Relaxed structures from a DFT study of interstitial Cu in Y3Al5O12 (Ia-3d)

They can include metastable forms and reference structures, such as a clean host or a free molecule. Learned potentials proposed many of the starting structures, and made any amorphous part.

A periodic cell (Al40CuO96Y24, charge +1), relaxed in r2SCAN:
161
Lattice="0 0 -12.0104 0 12.0104 0 12.0104 0 0" pbc="T T T"
Al 11.972 0.016 -11.995
Y 2.946 1.544 -11.993
Al 2.995 4.513 -12
Y 9.014 4.51 -12.007
Al 6.013 5.989 -11.989
Al 12.008 6.005 -12.004
Y 2.998 7.489 -12.002
Al 9.023 7.504 -12.005
Y 9.02 10.503 -12.009
Al 6.029 0.061 -11.939
Al 2.845 10.49 -11.822
O 5.424 1.82 -11.637
O 6.623 4.231 -11.64
O 0.605 7.797 -11.64
O 11.39 10.222 -11.638
O 7.796 0.366 -11.427
O 4.217 5.628 -11.397
O 10.228 6.374 -11.398
O 1.694 11.681 -11.34
O 9.608 2.636 -10.795
O 2.388 3.382 -10.787
O 8.402 8.638 -10.799
O 3.589 9.34 -10.748
Al 6.019 3.025 -10.501
Y 11.991 3.01 -10.501
Y 6.009 9 -10.491
Al 11.995 9.004 -10.506
O 11.607 0.63 -10.209
O 0.362 5.395 -10.22
O 6.379 6.605 -10.209
O 5.688 11.395 -10.191
O 3.376 1.221 -9.612
O 8.64 4.789 -9.608
O 2.628 7.207 -9.606
O 9.377 10.796 -9.613
O 7.227 2.402 -9.378
O 4.795 3.617 -9.379
O 10.789 8.397 -9.376
O 1.211 9.615 -9.389
Y 1.482 0.023 -8.989
Al 4.512 0.003 -9.014
Al 10.502 0.002 -8.993
Al 3.003 3.013 -9.011
Al 9.007 3.005 -9.001
Al 1.495 5.997 -9.005
Y 4.503 6.001 -9.002
Al 7.511 6.003 -8.998
Y 10.509 6.001 -9.003
Al 2.994 8.987 -8.992
Al 9.009 9.002 -9.007
Y 7.526 12.009 -8.997
O 1.213 2.397 -8.634
O 10.791 3.606 -8.629
O 4.789 8.395 -8.629
O 7.229 9.602 -8.636
O 9.375 1.219 -8.387
O 2.629 4.788 -8.401
O 8.645 7.218 -8.396
O 3.371 10.801 -8.409
O 5.658 0.615 -7.81
O 6.377 5.4 -7.79
O 0.367 6.607 -7.79
O 11.634 11.4 -7.784
Y 6.007 3.008 -7.516
Al 12.005 2.999 -7.501
Al 6.012 8.998 -7.515
Y 12.004 9.006 -7.512
O 3.605 2.656 -7.241
O 8.397 3.368 -7.21
O 2.384 8.639 -7.233
O 9.623 9.376 -7.223
O 1.771 0.364 -6.621
O 10.227 5.627 -6.607
O 4.212 6.378 -6.619
O 7.807 11.638 -6.617
O 11.408 1.782 -6.363
O 0.611 4.209 -6.37
O 6.618 7.785 -6.384
O 5.409 10.221 -6.39
Al 2.959 1.528 -6.073
Al 6.04 11.999 -6.069
Y 9.014 1.503 -5.998
Y 3 4.514 -6.01
Al 9.012 4.499 -6.001
Al 0 5.999 -6.007
Al 6.004 6.009 -6.015
Al 2.988 7.5 -6.026
Y 9.026 7.5 -6.012
Y 2.999 10.497 -6.042
Al 9.026 10.507 -6.009
Al 12.009 12.003 -5.995
O 5.402 4.239 -5.657
O 6.598 1.789 -5.618
O 11.41 7.794 -5.638
O 0.62 10.221 -5.633
O 4.221 0.404 -5.536
O 7.794 5.632 -5.399
O 1.779 6.376 -5.404
O 10.228 11.642 -5.388
O 2.409 2.615 -4.791
O 9.609 3.361 -4.784
O 3.583 8.636 -4.822
O 8.415 9.377 -4.798
Y 12.003 2.997 -4.505
Al 6.047 3.07 -4.529
Y 6.061 8.992 -4.545
Al 12.006 9.011 -4.51
O 0.393 0.585 -4.203
O 11.642 5.385 -4.221
O 5.631 6.609 -4.222
O 6.357 11.4 -4.242
O 8.614 1.201 -3.586
O 3.349 4.808 -3.617
O 9.411 7.207 -3.632
O 2.737 10.822 -3.603
Y 4.504 0.362 -3.365
O 4.785 2.534 -3.406
O 7.236 3.619 -3.366
O 1.211 8.425 -3.368
O 10.8 9.62 -3.373
Al 2.978 8.938 -3.062
Y 10.508 0 -3.001
Al 9.008 2.992 -2.995
Al 2.967 3.067 -2.99
Y 1.481 5.995 -3.001
Al 4.495 6.013 -3.004
Y 7.525 5.987 -3.025
Al 10.516 5.991 -3.003
Al 9.046 8.993 -3.018
Al 1.53 11.992 -2.981
Al 7.476 11.99 -2.984
O 7.313 8.338 -2.673
O 4.863 9.237 -2.685
O 10.789 2.386 -2.633
O 1.201 3.614 -2.63
O 2.65 1.24 -2.391
O 9.383 4.782 -2.392
O 3.319 7.189 -2.387
O 8.622 10.782 -2.394
O 6.269 0.601 -1.813
O 5.636 5.406 -1.792
O 11.64 6.61 -1.787
O 0.384 11.403 -1.773
Cu 4.506 10.571 -1.561
Y 6.008 3.039 -1.489
Al 11.992 3.007 -1.499
Al 6.163 8.82 -1.482
Y 11.998 9.007 -1.494
O 8.387 2.631 -1.212
O 3.598 3.388 -1.213
O 9.628 8.636 -1.214
O 2.4 9.404 -1.171
O 10.217 0.372 -0.612
O 1.778 5.634 -0.594
O 7.796 6.387 -0.607
O 0.592 1.797 -0.369
O 11.395 4.221 -0.368
O 6.607 10.179 -0.396
O 5.418 7.745 -0.331
O 4.144 11.695 -0.228
Al 9.011 1.508 -0.002

A periodic cell (Al40CuO96Y24, charge +3, atomic moments summing to 1.9 μB), relaxed in r2SCAN:
161
Lattice="0 0 -12.0104 0 12.0104 0 12.0104 0 0" pbc="T T T"
Al 0 6.015 -12.009
Al 6.006 6.001 -12.005
O 5.429 1.781 -11.635
O 6.638 4.213 -11.626
O 0.574 7.8 -11.633
O 11.385 10.249 -11.639
O 7.796 0.339 -11.366
O 4.231 5.63 -11.404
O 10.223 6.374 -11.38
O 1.808 11.629 -11.425
O 2.413 3.381 -10.79
O 8.437 8.659 -10.804
O 3.631 9.37 -10.811
O 9.594 2.432 -10.734
Al 6.025 2.997 -10.499
Y 0.129 3.074 -10.514
Y 5.97 8.985 -10.521
Al 11.993 9.029 -10.503
O 11.815 0.714 -10.333
O 0.38 5.404 -10.216
O 6.399 6.62 -10.222
O 5.589 11.402 -10.225
Cu 10.017 0.605 -10.092
O 3.346 1.218 -9.626
O 8.655 4.787 -9.622
O 2.65 7.213 -9.621
O 9.428 10.875 -9.506
O 4.808 3.591 -9.372
O 1.24 9.588 -9.405
O 7.257 2.379 -9.35
O 10.787 8.442 -9.326
Al 3.016 2.995 -8.993
Al 8.979 3.086 -8.961
Al 1.53 5.997 -9.009
Y 4.514 5.998 -9.009
Al 7.512 6.005 -9.004
Y 10.542 6.01 -9.005
Al 8.974 8.933 -9.042
Al 3.019 9 -9.031
Y 1.479 11.995 -9.004
Al 4.442 12.008 -9.013
Y 7.347 11.995 -9.001
O 10.78 3.549 -8.666
O 7.223 9.61 -8.663
O 1.233 2.403 -8.621
O 4.795 8.399 -8.646
O 2.652 4.783 -8.4
O 8.652 7.224 -8.384
O 3.349 10.781 -8.401
O 9.427 1.022 -8.318
O 5.578 0.604 -7.795
O 6.398 5.382 -7.791
O 0.389 6.596 -7.795
Al 10.089 11.334 -7.837
O 11.791 11.3 -7.759
Y 5.969 3.013 -7.492
Al 12.004 2.972 -7.507
Y 0.166 8.923 -7.497
Al 6 8.996 -7.511
O 9.542 9.616 -7.275
O 3.628 2.634 -7.208
O 8.434 3.344 -7.204
O 2.424 8.619 -7.226
O 1.822 0.371 -6.589
O 10.222 5.633 -6.633
O 4.23 6.368 -6.611
O 7.728 11.652 -6.641
O 11.417 1.759 -6.364
O 0.582 4.208 -6.382
O 6.63 7.79 -6.385
O 5.402 10.211 -6.372
Al 5.953 0.003 -5.995
Al 3.021 1.509 -5.991
Y 2.994 4.503 -6.003
Al 9.023 4.512 -5.999
Al 0 5.988 -6.003
Al 6.007 6 -6.007
Al 3.016 7.49 -5.998
Y 9.007 7.477 -5.995
Y 3.02 10.498 -5.999
Al 0.102 12.007 -5.994
Y 8.937 1.553 -5.904
Al 8.792 10.492 -5.88
O 10.154 11.621 -5.786
O 11.364 7.802 -5.662
O 6.599 1.783 -5.63
O 5.406 4.219 -5.633
O 0.631 10.201 -5.614
O 4.221 0.365 -5.377
O 7.811 5.644 -5.402
O 1.777 6.377 -5.409
O 2.376 2.627 -4.787
O 9.613 3.384 -4.775
O 3.604 8.627 -4.783
O 8.352 9.314 -4.744
Y 0.005 3.009 -4.508
Al 5.988 3.005 -4.496
Y 5.953 8.96 -4.488
Al 11.989 9 -4.503
O 0.303 0.546 -4.214
O 11.632 5.399 -4.226
O 5.638 6.603 -4.217
O 6.4 11.392 -4.229
O 8.664 1.181 -3.622
O 3.369 4.783 -3.609
O 9.382 7.215 -3.612
O 2.632 10.787 -3.61
O 4.781 2.389 -3.369
O 7.223 3.595 -3.381
O 1.187 8.391 -3.368
O 10.762 9.651 -3.4
Al 2.99 2.999 -3.005
Al 9.008 3.035 -3.006
Y 1.502 6 -3.004
Al 4.499 5.997 -3
Y 7.5 6.004 -3.001
Al 10.512 6.001 -3.002
Al 2.986 8.999 -2.999
Al 9.002 8.971 -2.986
Al 1.502 11.998 -3.019
Y 4.496 12.007 -3
Al 7.497 12 -2.998
Y 10.521 0.009 -2.931
O 10.774 2.379 -2.611
O 1.198 3.617 -2.638
O 7.216 8.393 -2.614
O 4.779 9.611 -2.626
O 2.621 1.207 -2.412
O 9.378 4.793 -2.387
O 3.367 7.215 -2.397
O 8.647 10.799 -2.38
O 6.401 0.605 -1.771
O 5.641 5.393 -1.784
O 11.634 6.601 -1.778
O 0.361 11.408 -1.792
Y 5.967 3.03 -1.505
Al 12 3.018 -1.503
Y 0.005 8.982 -1.5
Al 5.99 8.999 -1.5
O 8.374 2.676 -1.238
O 3.607 3.366 -1.218
O 9.616 8.62 -1.224
O 2.378 9.368 -1.217
O 1.779 5.627 -0.593
O 7.809 6.363 -0.599
O 4.22 11.64 -0.621
O 10.196 0.379 -0.509
O 0.643 1.796 -0.409
O 5.403 7.781 -0.368
O 6.608 10.221 -0.368
O 11.369 4.205 -0.345
Al 8.885 1.5 -0.11
Y 8.964 10.458 -0.077
Al 0.087 11.992 -0.052
Y 3.017 1.503 -0.001
Al 3.015 4.507 -0.005
Y 9.003 4.534 -0.011
Y 2.998 7.497 -0.001
Al 9.021 7.494 -0.001
Al 3.018 10.492 -0.016
Al 5.97 11.998 -0.008

A periodic cell (Al40CuO96Y24, charge -1), relaxed in r2SCAN:
161
Lattice="0 0 -12.0104 0 12.0104 0 12.0104 0 0" pbc="T T T"
Al 6.001 0.007 -11.994
Y 2.983 1.51 -11.979
Al 2.996 10.522 -12.005
Al 11.974 11.961 -11.974
O 0.637 7.812 -11.678
O 11.377 10.147 -11.716
O 5.417 1.793 -11.616
O 6.615 4.222 -11.64
O 10.242 6.416 -11.461
O 7.782 0.377 -11.393
O 4.224 5.649 -11.414
O 1.778 11.646 -11.401
O 9.539 2.73 -10.883
O 2.458 3.415 -10.793
O 8.333 8.545 -10.814
O 3.618 9.385 -10.805
Al 6.055 3.001 -10.492
Y 0.124 3.279 -10.48
Al 0.026 9.016 -10.534
Y 5.978 9.013 -10.512
O 0.444 5.546 -10.301
O 6.342 6.627 -10.223
O 5.611 11.389 -10.227
O 11.549 0.114 -10.139
O 9.252 10.614 -9.756
O 8.616 4.92 -9.672
O 3.382 1.225 -9.621
O 2.658 7.233 -9.61
O 4.829 3.606 -9.363
O 10.808 8.489 -9.37
O 1.242 9.579 -9.4
O 7.295 2.427 -9.341
Cu 10.578 1.628 -9.223
Y 10.522 6.172 -9.103
Al 4.492 0 -9.009
Y 1.464 0.058 -8.969
Al 3.041 3.011 -8.994
Al 9.037 3.291 -9.008
Al 1.516 6.034 -8.998
Y 4.501 6.011 -9.004
Al 7.477 6.067 -9.005
Al 3.003 9.023 -9.016
Al 8.924 8.96 -9.032
Y 7.5 11.975 -8.988
Al 10.493 11.407 -8.836
O 1.302 2.458 -8.629
O 10.956 4.176 -8.595
O 4.771 8.408 -8.634
O 7.171 9.603 -8.627
O 2.65 4.813 -8.402
O 8.609 7.256 -8.372
O 3.348 10.81 -8.401
O 9.367 0.499 -8.045
O 5.632 0.6 -7.795
O 6.379 5.417 -7.789
O 0.386 6.641 -7.791
O 11.775 11.197 -7.679
Al 11.876 2.954 -7.615
Y 6.024 3.002 -7.492
Y 0.093 8.946 -7.464
Al 5.964 9.014 -7.489
O 9.592 9.44 -7.263
O 3.644 2.637 -7.208
O 8.451 3.406 -7.23
O 2.417 8.638 -7.211
O 1.789 0.378 -6.587
O 4.212 6.373 -6.606
O 10.201 5.698 -6.529
O 7.687 11.592 -6.46
O 0.575 4.176 -6.386
O 6.588 7.801 -6.367
O 5.344 10.217 -6.357
O 11.411 1.758 -6.311
Al 5.973 0.003 -5.972
Al 3.002 1.512 -6.002
Y 9.026 1.461 -6.013
Y 2.962 4.497 -6.023
Al 9.02 4.524 -5.979
Al 5.995 6.008 -5.998
Al 11.992 5.965 -6.024
Al 3.006 7.503 -5.991
Y 9.007 7.523 -6.008
Y 2.993 10.517 -5.989
Al 8.986 10.52 -5.994
Al 0.013 11.979 -5.954
O 6.593 1.802 -5.631
O 5.393 4.227 -5.636
O 11.407 7.794 -5.62
O 0.665 10.197 -5.561
O 4.206 0.379 -5.385
O 7.777 5.645 -5.396
O 1.778 6.37 -5.412
O 10.23 11.604 -5.354
O 2.403 2.636 -4.782
O 9.604 3.366 -4.785
O 3.604 8.634 -4.775
O 8.405 9.363 -4.785
Y 0.006 2.991 -4.526
Al 5.988 3.012 -4.501
Al 0.004 8.99 -4.48
Y 5.996 9.017 -4.496
O 0.378 0.587 -4.19
O 11.654 5.382 -4.214
O 5.623 6.614 -4.215
O 6.325 11.397 -4.171
O 8.627 1.205 -3.615
O 3.362 4.788 -3.604
O 9.368 7.212 -3.613
O 2.64 10.797 -3.579
O 4.782 2.396 -3.364
O 7.208 3.617 -3.378
O 1.227 8.384 -3.361
O 10.793 9.6 -3.363
Y 4.492 0.005 -2.971
Al 7.492 0 -2.999
Y 10.505 0.001 -2.996
Al 2.993 2.997 -2.993
Al 8.999 2.99 -3.021
Y 1.502 5.998 -3.017
Al 4.495 6.003 -3.003
Y 7.494 5.999 -3.019
Al 10.51 6.001 -3.026
Al 3.003 9.006 -2.993
Al 9.001 9.004 -3.011
Al 1.498 12.001 -2.974
O 10.787 2.381 -2.618
O 1.212 3.572 -2.607
O 7.211 8.4 -2.638
O 4.783 9.609 -2.621
O 2.617 1.215 -2.367
O 9.375 4.788 -2.422
O 3.375 7.222 -2.394
O 8.629 10.794 -2.41
O 6.374 0.611 -1.771
O 5.624 5.393 -1.791
O 11.64 6.635 -1.821
O 0.357 11.417 -1.765
Y 6.006 3.002 -1.494
Al 11.999 2.974 -1.472
Al 6.004 9.007 -1.502
Y 12.004 9.001 -1.517
O 8.378 2.625 -1.255
O 3.618 3.363 -1.215
O 9.577 8.632 -1.238
O 2.401 9.389 -1.213
O 1.811 5.645 -0.655
O 10.198 0.36 -0.585
O 7.776 6.358 -0.64
O 4.212 11.658 -0.594
O 11.416 4.275 -0.421
O 5.401 7.792 -0.376
O 6.605 10.226 -0.371
O 0.54 1.796 -0.245
Y 9.038 4.523 -0.071
Al 0.022 6.052 -0.058
Al 8.98 1.512 -0.018
Al 3.028 4.522 -0.028
Al 6.003 6.003 -0.004
Y 3.006 7.517 -0.005
Al 8.98 7.494 -0.043
Y 8.986 10.489 -0.014

A periodic cell (Al40CuO96Y24, charge +2, atomic moments summing to 1 μB), relaxed in r2SCAN:
161
Lattice="0 0 -12.0104 0 12.0104 0 12.0104 0 0" pbc="T T T"
Al 0.004 6.013 -12.009
Al 6.013 6.003 -12.008
Al 9.022 7.504 -12.006
O 11.392 10.246 -11.652
O 5.429 1.784 -11.635
O 6.64 4.218 -11.629
O 0.582 7.801 -11.631
O 1.837 11.621 -11.462
O 7.8 0.341 -11.395
O 4.236 5.63 -11.405
O 10.228 6.378 -11.381
O 2.42 3.377 -10.799
O 8.441 8.669 -10.8
O 3.634 9.368 -10.818
O 9.616 2.464 -10.71
Y 0.126 3.039 -10.545
Al 6.024 3.003 -10.505
Y 5.978 8.998 -10.522
Al 11.994 9.036 -10.508
O 11.856 0.701 -10.417
O 0.378 5.4 -10.218
O 6.4 6.626 -10.223
O 5.597 11.406 -10.235
Cu 10.152 0.734 -9.848
O 3.348 1.22 -9.629
O 8.653 4.812 -9.616
O 2.65 7.215 -9.623
O 9.426 10.874 -9.472
O 7.253 2.401 -9.355
O 4.806 3.598 -9.377
O 1.24 9.595 -9.406
O 10.796 8.445 -9.322
Al 3.014 2.996 -9.004
Al 1.528 5.998 -9.015
Y 4.518 6.004 -9.014
Al 7.516 6.031 -8.998
Y 10.544 6.02 -9.011
Al 3.023 9.007 -9.036
Al 8.985 8.975 -9.043
Y 1.462 11.999 -9.049
Al 4.452 12.009 -9.02
Y 7.387 12.009 -9.023
Al 8.962 3.111 -8.948
O 10.77 3.547 -8.658
O 7.219 9.618 -8.662
O 1.227 2.409 -8.633
O 4.797 8.4 -8.648
O 2.654 4.787 -8.406
O 8.66 7.247 -8.381
O 3.351 10.784 -8.412
O 9.299 1.014 -8.161
O 5.595 0.603 -7.803
O 6.396 5.402 -7.793
O 0.39 6.602 -7.799
Al 10.054 11.336 -7.812
O 11.767 11.325 -7.755
Y 5.967 3.015 -7.498
Al 12.005 2.979 -7.514
Y 0.161 8.938 -7.499
Al 6 9.007 -7.513
O 3.626 2.637 -7.218
O 8.402 3.386 -7.199
O 2.425 8.624 -7.23
O 9.555 9.614 -7.236
O 1.824 0.371 -6.6
O 10.225 5.641 -6.633
O 4.23 6.37 -6.614
O 7.705 11.61 -6.584
O 11.428 1.767 -6.368
O 0.588 4.217 -6.393
O 6.629 7.798 -6.389
O 5.382 10.208 -6.37
Al 0.101 0.01 -5.995
Al 3.023 1.509 -6.002
Y 2.998 4.504 -6.007
Al 9.022 4.524 -5.994
Al 0.002 5.995 -6.007
Al 6.01 6.009 -6.009
Al 3.017 7.493 -6.003
Y 9.011 7.488 -5.996
Y 3.022 10.506 -6.008
Al 5.958 12.007 -5.995
Y 8.92 1.556 -5.919
Al 8.806 10.493 -5.834
O 11.375 7.806 -5.666
O 10.16 11.626 -5.719
O 6.595 1.789 -5.633
O 5.414 4.225 -5.638
O 0.635 10.207 -5.619
O 4.223 0.369 -5.384
O 7.812 5.659 -5.399
O 1.781 6.378 -5.414
O 2.392 2.633 -4.798
O 9.613 3.39 -4.781
O 3.605 8.627 -4.789
O 8.349 9.295 -4.726
Y 0.01 3.011 -4.522
Al 5.998 3.013 -4.497
Y 5.958 8.965 -4.49
Al 11.996 9.004 -4.506
O 0.324 0.565 -4.221
O 11.634 5.405 -4.23
O 5.644 6.607 -4.22
O 6.392 11.391 -4.215
O 8.66 1.191 -3.61
O 3.381 4.789 -3.62
O 9.39 7.213 -3.603
O 2.644 10.786 -3.618
O 4.792 2.398 -3.372
O 7.232 3.596 -3.373
O 1.198 8.392 -3.377
O 10.771 9.641 -3.399
Al 3.003 3.005 -3.014
Al 9.019 3.024 -2.998
Y 1.507 6.001 -3.011
Al 4.509 5.998 -3.003
Y 7.51 6.007 -2.997
Al 10.519 6 -2.997
Al 2.996 8.997 -3.006
Al 9.006 8.973 -2.969
Al 1.513 12.002 -3.031
Y 4.506 12.008 -3.001
Al 7.504 12.001 -2.991
Y 10.523 0.016 -2.938
O 1.214 3.636 -2.663
O 10.793 2.407 -2.642
O 7.219 8.382 -2.611
O 4.787 9.604 -2.629
O 2.638 1.211 -2.434
O 9.38 4.794 -2.383
O 3.373 7.21 -2.403
O 8.646 10.79 -2.39
O 6.398 0.618 -1.781
O 5.648 5.395 -1.787
O 11.645 6.603 -1.78
O 0.384 11.39 -1.815
Al 0.006 3.035 -1.528
Y 5.986 3.016 -1.5
Y 0.016 8.991 -1.503
Al 6 8.999 -1.498
O 8.409 2.658 -1.211
O 3.614 3.371 -1.225
O 9.626 8.628 -1.214
O 2.398 9.36 -1.228
O 10.227 0.382 -0.638
O 1.786 5.629 -0.595
O 7.814 6.365 -0.592
O 4.242 11.639 -0.638
O 0.681 1.82 -0.466
O 11.38 4.211 -0.358
O 5.407 7.782 -0.368
O 6.619 10.216 -0.371
Al 0.093 0.003 -0.082
Al 8.964 1.479 -0.068
Y 3.02 1.494 -0.018
Al 3.02 4.506 -0.01
Y 9.011 4.524 -0.004
Y 3.004 7.498 -0.007
Al 3.04 10.492 -0.035
Y 9.017 10.498 -0.046
Al 5.997 12.001 -0.016

A periodic cell (Al20CuO48Y12, charge +1), relaxed in r2SCAN:
81
Lattice="6.0052 6.0052 -6.0052 6.0052 6.0052 6.0052 6.0052 -6.0052 -6.0052" pbc="T T T"
O 11.665 0.563 -10.271
Al 10.518 -0.057 -9.067
O 13.208 2.42 -8.647
O 9.376 1.139 -8.499
Al 11.975 3.003 -7.516
O 8.248 3.092 -7.41
O 7.792 -0.364 -6.626
Cu 7.876 4.665 -6.571
O 6.607 -4.27 -6.375
O 11.414 1.75 -6.417
O 12.577 4.205 -6.348
Y 8.989 1.543 -6.053
Al 9.008 -1.482 -6.032
Al 6.025 -0.033 -5.99
Y 14.965 4.466 -6.035
O 6.571 1.752 -5.631
O 10.224 -0.368 -5.424
O 13.739 6.341 -5.396
Al 9.805 4.859 -5.232
O 8.23 5.709 -5.074
O 8.409 -2.636 -4.825
O 14.405 2.597 -4.803
O 9.761 3.226 -4.726
Y 6.005 -3.008 -4.508
Y 12.087 2.83 -4.497
Al 6.025 3.008 -4.536
O 11.329 5.385 -4.309
O 6.369 -0.648 -4.227
O 12.379 0.57 -4.25
O 15.375 4.761 -3.687
O 8.647 1.185 -3.629
O 9.422 7.295 -3.489
O 13.166 8.303 -3.504
O 4.791 2.409 -3.41
O 7.254 3.587 -3.407
Y 10.488 -0.034 -3.065
Al 8.996 -2.987 -3.011
Y 4.498 -0.037 -3.026
Al 7.511 -0.017 -3.048
Al 9.016 2.935 -2.977
Y 13.527 5.989 -3.022
Y 7.512 6.052 -2.951
Al 10.472 6.056 -2.88
O 4.759 -2.424 -2.66
O 13.209 3.616 -2.664
O 10.818 2.323 -2.599
O 8.621 -1.234 -2.41
O 2.631 1.217 -2.425
O 9.379 4.769 -2.404
O 6.41 0.624 -1.847
O 5.634 5.377 -1.829
O 11.689 6.57 -1.779
Y 6.007 3.024 -1.562
Y 11.957 8.874 -1.565
Al 12.02 2.984 -1.503
O 3.594 3.412 -1.268
O 8.375 2.622 -1.225
O 9.611 8.634 -1.197
O 4.313 -0.323 -0.685
O 10.115 0.352 -0.635
O 7.795 6.36 -0.615
O 11.416 4.19 -0.374
Al 6.058 0.068 -0.115
Y 3.006 1.562 -0.078
Al 11.792 0.069 -0.044
Al 8.93 1.487 -0.009
Y 8.992 4.482 -0.003
Al 5.987 5.979 -0.043
Al 9.016 7.478 -0.004
O 5.377 1.809 0.291
O 6.601 4.217 0.325
O 11.451 10.246 0.32
O 10.22 6.334 0.583
O 9.597 2.598 1.181
Al 5.964 3.01 1.442
O 8.609 4.759 2.377
O 4.788 3.636 2.609
Al 8.976 2.931 2.926
Al 7.511 6.003 2.966
Al 9.026 9.008 2.965
O 6.365 5.454 4.217

A periodic cell (Al20CuO48Y12, charge +1), relaxed in r2SCAN:
81
Lattice="6.0052 6.0052 -6.0052 6.0052 6.0052 6.0052 6.0052 -6.0052 -6.0052" pbc="T T T"
O 11.621 0.573 -10.234
Al 10.536 -0.112 -9.031
O 13.215 2.388 -8.658
O 9.383 1.061 -8.386
Al 11.979 2.974 -7.54
O 8.213 3.277 -6.875
O 7.778 -0.41 -6.599
O 6.622 -4.209 -6.365
O 11.335 1.778 -6.431
O 12.592 4.19 -6.41
Al 9.014 -1.521 -6.006
Al 5.997 -0.055 -5.988
Al 11.977 -0.003 -6.039
Y 14.998 4.465 -6.016
Al 12.003 5.984 -6.018
Y 8.975 1.442 -5.906
Al 9.008 4.497 -5.856
O 6.563 1.688 -5.575
O 10.218 -0.402 -5.39
O 7.794 5.667 -5.357
O 13.801 6.335 -5.419
O 8.424 -2.655 -4.79
O 14.393 2.574 -4.772
O 9.659 3.344 -4.713
Y 6.066 -3.006 -4.54
Al 6.027 2.987 -4.512
Y 11.947 3.024 -4.532
O 12.253 0.738 -4.298
O 6.358 -0.669 -4.194
O 11.632 5.387 -4.227
O 15.385 4.737 -3.658
O 8.63 1.175 -3.59
O 9.384 7.21 -3.601
O 4.803 2.399 -3.381
O 7.237 3.596 -3.391
O 13.292 8.361 -3.375
Al 15.198 8.612 -3.191
Y 4.49 0.033 -3.054
Al 7.493 -0.042 -2.991
Y 10.507 -0.046 -3.004
Al 3.033 3.022 -3.002
Al 9.008 2.976 -2.977
Y 13.494 5.891 -2.994
Y 7.506 6.006 -3.003
Al 10.497 5.98 -3.013
Al 9.004 8.985 -3.009
O 4.726 -2.5 -2.698
O 10.779 2.369 -2.595
O 13.21 3.587 -2.649
O 8.636 -1.251 -2.398
O 9.367 4.78 -2.391
O 2.681 1.319 -2.345
O 6.351 0.58 -1.795
O 5.652 5.35 -1.799
O 11.647 6.557 -1.801
Y 6.013 2.987 -1.499
Al 11.999 2.991 -1.5
Y 11.882 8.795 -1.458
O 8.373 2.606 -1.235
O 3.635 3.397 -1.222
O 9.582 8.602 -1.215
O 4.199 -0.424 -0.588
O 10.228 0.307 -0.636
O 7.761 6.368 -0.619
O 11.4 4.203 -0.372
Al 8.998 1.438 -0.083
Y 8.999 4.505 -0.057
Y 3.027 1.496 -0.006
Al 8.983 7.472 0
O 11.443 10.183 0.304
O 5.411 1.767 0.374
O 6.601 4.212 0.377
O 10.238 6.367 0.549
O 9.638 2.575 1.111
Al 6.028 2.985 1.504
O 8.558 5.172 2.134
O 4.823 3.567 2.667
Al 7.462 6.393 2.866
Cu 8.03 4.319 3.677
O 6.449 5.583 4.142
Al 6.019 6.007 5.988

A periodic cell (Al20CuO48Y12, charge +3, atomic moments summing to 1.9 μB), relaxed in r2SCAN:
81
Lattice="6.0052 6.0052 -6.0052 6.0052 6.0052 6.0052 6.0052 -6.0052 -6.0052" pbc="T T T"
O 11.709 0.556 -10.252
O 9.693 -1.298 -9.657
Al 10.573 0.122 -8.975
O 13.231 2.368 -8.633
O 9.34 1.194 -8.422
Al 12.011 2.97 -7.515
O 8.429 3.37 -7.208
O 7.83 -0.446 -6.648
O 6.649 -4.255 -6.383
O 12.637 4.176 -6.385
O 11.395 1.793 -6.341
Y 14.896 4.486 -6.191
Y 9.086 1.368 -6.075
Al 9.201 4.517 -6.137
Al 9.032 -1.564 -5.989
Al 6.046 -0.055 -6.015
Al 12.054 5.971 -5.992
O 6.796 1.75 -5.773
O 7.817 5.474 -5.466
O 10.247 -0.433 -5.38
O 13.827 6.317 -5.361
Cu 7.319 3.493 -5.195
O 8.393 -2.689 -4.792
O 14.478 2.641 -4.776
O 9.321 3.354 -4.776
Y 6.028 -3.01 -4.515
Y 12.176 2.906 -4.508
O 6.408 -0.622 -4.241
O 12.419 0.55 -4.231
O 11.631 5.275 -4.239
Al 5.129 3.719 -4.049
O 8.675 1.231 -3.583
O 9.386 7.157 -3.622
O 6.816 3.825 -3.405
O 13.227 8.367 -3.364
O 4.686 2.272 -3.256
Y 10.536 -0.074 -3.044
Y 4.534 -0.035 -3.041
Al 7.531 0.001 -3.037
Al 10.507 5.913 -3.032
Y 13.506 5.95 -3.003
Al 9.009 8.966 -3.042
Al 2.936 2.819 -2.871
Al 9.187 2.904 -2.906
Y 7.527 6.062 -2.891
O 10.904 2.372 -2.68
O 4.784 -2.445 -2.628
O 13.304 3.597 -2.623
O 8.641 -1.249 -2.446
O 9.342 4.711 -2.426
O 2.581 1.104 -2.333
O 6.438 0.574 -1.779
O 11.654 6.531 -1.824
O 5.627 5.463 -1.744
Y 11.913 8.864 -1.587
Al 12.073 2.984 -1.499
Y 6.062 2.839 -1.428
O 8.432 2.588 -1.234
O 3.622 3.29 -1.176
O 9.614 8.6 -1.24
O 4.321 -0.339 -0.655
O 10.221 0.308 -0.619
O 7.821 6.361 -0.577
O 11.425 4.178 -0.385
Al 12.015 0.032 -0.086
Y 3.028 1.469 0.036
Al 9.028 1.454 0.012
Y 9.04 4.483 0.012
Al 6.036 5.95 0.021
Al 9.056 7.478 0.013
O 6.64 4.159 0.345
O 11.489 10.156 0.311
O 5.439 1.721 0.407
O 10.283 6.359 0.588
O 9.633 2.587 1.208
Al 6.025 2.974 1.498
O 8.664 4.739 2.374
O 4.773 3.559 2.588
Al 8.999 2.976 2.961
Al 7.504 5.903 3.004
O 6.348 5.322 4.198
